Computed properties of Pt3Ge3BC (Amm2)

This crystal was built from Pt3Ga3BC (Amm2; itself made from Pt3B by substitution) by replacing Ga by In, then replacing In by Ge.

Method
The geometry is from PBE (VASP, 520 eV cutoff) under symmetry constraints. Values from the machine-learned potential MACE-MPA-0 follow a separate relaxation.

Computing times, on virtual CPUs of a shared server
Method | k-points | One run
PBE (VASP) | 11×6×6 | 4.4 min on 1 CPU
TPSS (VASP) | 11×6×6 | 5.4 min on 2 CPUs
MACE-MPA-0 | n/a | under 1 s on 1 CPU
One run is the wall time to compute the 8-atom cell from scratch, at fixed geometry with those k-points, plus any analysis of its bands, orbitals and charges, which differs between methods.

An atom moved by 1.0 Å as the cell relaxed, so its bonds may not be those that it was built with. A machine-learned potential finds that this structure, once disturbed, distorts and gains at least 60 meV per atom. The density of states is a broadened average over interpolated bands, and can be 20% or more from the value at the Fermi level itself. The formation energy's elemental references include diamond-cubic C.

Properties
Property | PBE | MACE-MPA-0
Formation energy (eV/atom) | 0.382 | 0.342
Volume per atom (Å³) | 18.74 | 17.78
Density of states at E_F (states/eV per atom) | 0.37 | n/a

It has no band gap in PBE.

Stability
At 0 K, MACE-MPA-0 finds it unstable, with imaginary vibration at the zone centre (down to 97i cm⁻¹). In PBE it is unstable against its elements.

Structure
The crystal is orthorhombic (Amm2). Its primitive cell in fractional coordinates:
a, b, c = 2.785, 8.612, 8.612 Å; α, β, γ = 46.52°, 90°, 90°
B 0.5 0.1543 0.1543
C 0 0.7207 0.7207
Ge 0 0.2302 0.6691
Ge 0 0.6691 0.2302
Ge 0.5 0.8295 0.8295
Pt 0 0.0516 0.0516
Pt 0.5 0.8808 0.4639
Pt 0.5 0.4639 0.8808